Monoclinic ZnP4 from first principles

ZnP4 was built from CdP4 (P21/c) by replacing Cd by Zn.

We optimised the atoms and lattice with plane-wave r2SCAN in our DFT code, keeping the symmetry. We then ran the hybrid HSE06 (Quantum ESPRESSO) on the result. For comparison we relaxed it with PBEsol (our DFT code).

Computing times, on virtual CPUs of a shared Intel Xeon (Granite Rapids) server
Method | k-points | One run
r2SCAN (our DFT code) | 5×5×4 | 83 s on 1 CPU
PBEsol (our DFT code) | 5×5×4 | 46 s on 1 CPU
revTPSS (VASP) | 5×5×4 | not given
HSE06 (Quantum ESPRESSO) | 3×3×2 | not given
One run is the wall time to compute the 10-atom cell from scratch, at fixed geometry with those k-points, plus any analysis of its bands, orbitals and charges, which differs between methods.

A machine-learned potential finds that this structure, once disturbed, distorts and gains at least 19 meV per atom. The HSE06 k-mesh misses a band edge, which was reached by a step of 0.18 eV along the r2SCAN bands. The formation energy's elemental references include orthorhombic P.

data_ZnP4
_symmetry_space_group_name_H-M 'P21/c'
_symmetry_Int_Tables_number 14
_cell_length_a 5.026
_cell_length_b 5.023
_cell_length_c 7.407
_cell_angle_alpha 90
_cell_angle_beta 100.62
_cell_angle_gamma 90
loop_
_atom_site_label
_atom_site_fract_x
_atom_site_fract_y
_atom_site_fract_z
P1 0.3948 0.6141 0.0966
P2 0.2397 0.2913 0.2465
Zn1 0 0 0

Zn has 6 P at 2.47 to 2.77 Å.

Property | r2SCAN | HSE06 | PBEsol
Band gap (eV) | 0.29 | 0.72 | 0.00
Formation energy (eV/atom) | −0.149 | n/a | −0.111
Volume per atom (Å³) | 18.38 | n/a | 17.75
Bulk modulus (GPa) | 67 | n/a | 68
Shear modulus (GPa) | 41 | n/a | 37
Debye temperature from elasticity (K) | 432 | n/a | 413

At 0 K, PBEsol finds no imaginary vibration at the zone centre, though local-orbital LDA in the program CP2K finds a vibration that is very soft or unstable.